Relaxed structures: VRu3Si2

Films of VRu3Si2 with (110) faces were cut to different thicknesses. Each has the bulk's composition, and bare surfaces. Indices refer to the conventional cell of the ordered crystal (P4/mmm). The in-plane lattice was held at the bulk's, and all atoms relaxed.

The (110) surface of VRu3Si2 (P4/mmm), 4.1 Å film, spin-polarized, relaxed in PBEsol:
12
Lattice="8.9588 0 0 0 4.101 0 0 0 15.0504" pbc="T T F"
Ru 4.479 0 6.541
V 0 2.05 6.529
Si 3.01 2.05 6.48
Si 5.949 2.05 6.48
Ru 1.496 0 6.588
Ru 7.463 0 6.588
V 0 0 8.521
Ru 1.496 2.05 8.462
Ru 4.479 2.05 8.509
Ru 7.463 2.05 8.462
Si 3.01 0 8.571
Si 5.949 0 8.571

The (110) surface of VRu3Si2 (P4/mmm), 6.2 Å film, spin-polarized, relaxed in PBEsol:
18
Lattice="8.9588 0 0 0 4.101 0 0 0 17.1009" pbc="T T F"
Si 2.971 2.05 6.419
Si 5.988 2.05 6.419
V 0 2.05 6.451
Ru 1.542 0 6.62
Ru 4.479 0 6.58
Ru 7.417 0 6.62
V 0 0 8.55
Si 3.041 0 8.55
Si 5.917 0 8.55
Ru 1.472 2.05 8.55
Ru 4.479 2.05 8.55
Ru 7.487 2.05 8.55
Ru 1.542 0 10.481
Ru 4.479 0 10.521
Ru 7.417 0 10.481
V 0 2.05 10.649
Si 2.971 2.05 10.682
Si 5.988 2.05 10.682

The (110) surface of VRu3Si2 (P4/mmm), 8.2 Å film, spin-polarized, relaxed in PBEsol:
24
Lattice="8.9588 0 0 0 4.101 0 0 0 19.1513" pbc="T T F"
V 0 2.05 6.42
Si 2.948 2.05 6.399
Si 6.011 2.05 6.399
Ru 1.524 0 6.609
Ru 4.479 0 6.589
Ru 7.434 0 6.609
V 0 0 8.486
Si 3.029 0 8.526
Si 5.929 0 8.526
Ru 1.522 2.05 8.561
Ru 4.479 2.05 8.591
Ru 7.437 2.05 8.561
Ru 1.522 0 10.591
Ru 4.479 0 10.56
Ru 7.437 0 10.591
Si 3.029 2.05 10.625
Si 5.929 2.05 10.625
V 0 2.05 10.665
Ru 1.524 2.05 12.542
Ru 7.434 2.05 12.542
Ru 4.479 2.05 12.563
V 0 0 12.731
Si 2.948 0 12.752
Si 6.011 0 12.752
